Relaxed structures: NbW3S3Se5

In NbW3S3Se5, every Nb atom was replaced by V, Mo or Sn. Each began in the structure of NbW3S3Se5, and the atoms and the lattice relaxed within its symmetry.

MoW3S3Se5 (P3m1), relaxed in r2SCAN+D3(BJ) (VASP):
{"group": "P3m1", "cell": {"a": 3.25, "c": 25.601}, "sites": [["Mo", "1b", "1/3", "2/3", 0.1264], ["S", "1b", "1/3", "2/3", 0.434], ["S", "1c", "2/3", "1/3", 0.0667], ["S", "1c", "2/3", "1/3", 0.1861], ["Se", "1b", "1/3", "2/3", 0.3084], ["Se", "1b", "1/3", "2/3", 0.8133], ["Se", "1b", "1/3", "2/3", 0.9449], ["Se", "1c", "2/3", "1/3", 0.5564], ["Se", "1c", "2/3", "1/3", 0.6879], ["W", "1b", "1/3", "2/3", 0.6222], ["W", "1c", "2/3", "1/3", 0.3746], ["W", "1c", "2/3", "1/3", 0.8791]]}

MoW3S3Se5 (P3m1), relaxed in rev-vdW-DF2 (VASP):
{"group": "P3m1", "cell": {"a": 3.252, "c": 25.629}, "sites": [["Mo", "1b", "1/3", "2/3", 0.1265], ["S", "1b", "1/3", "2/3", 0.4344], ["S", "1c", "2/3", "1/3", 0.0663], ["S", "1c", "2/3", "1/3", 0.1866], ["Se", "1b", "1/3", "2/3", 0.3075], ["Se", "1b", "1/3", "2/3", 0.8127], ["Se", "1b", "1/3", "2/3", 0.9459], ["Se", "1c", "2/3", "1/3", 0.5555], ["Se", "1c", "2/3", "1/3", 0.6887], ["W", "1b", "1/3", "2/3", 0.6221], ["W", "1c", "2/3", "1/3", 0.3744], ["W", "1c", "2/3", "1/3", 0.8793]]}

SnW3S3Se5 (P3m1), relaxed in r2SCAN+D3(BJ) (VASP):
{"group": "P3m1", "cell": {"a": 3.353, "c": 25.439}, "sites": [["S", "1b", "1/3", "2/3", 0.4351], ["S", "1c", "2/3", "1/3", 0.0621], ["S", "1c", "2/3", "1/3", 0.1904], ["Se", "1b", "1/3", "2/3", 0.3114], ["Se", "1b", "1/3", "2/3", 0.8125], ["Se", "1b", "1/3", "2/3", 0.9419], ["Se", "1c", "2/3", "1/3", 0.5575], ["Se", "1c", "2/3", "1/3", 0.6869], ["Sn", "1b", "1/3", "2/3", 0.1262], ["W", "1b", "1/3", "2/3", 0.6222], ["W", "1c", "2/3", "1/3", 0.3767], ["W", "1c", "2/3", "1/3", 0.8772]]}

SnW3S3Se5 (P3m1), relaxed in rev-vdW-DF2 (VASP):
{"group": "P3m1", "cell": {"a": 3.361, "c": 25.353}, "sites": [["S", "1b", "1/3", "2/3", 0.4352], ["S", "1c", "2/3", "1/3", 0.0609], ["S", "1c", "2/3", "1/3", 0.1917], ["Se", "1b", "1/3", "2/3", 0.3099], ["Se", "1b", "1/3", "2/3", 0.8121], ["Se", "1b", "1/3", "2/3", 0.9435], ["Se", "1c", "2/3", "1/3", 0.5564], ["Se", "1c", "2/3", "1/3", 0.6878], ["Sn", "1b", "1/3", "2/3", 0.1263], ["W", "1b", "1/3", "2/3", 0.6221], ["W", "1c", "2/3", "1/3", 0.3762], ["W", "1c", "2/3", "1/3", 0.8778]]}
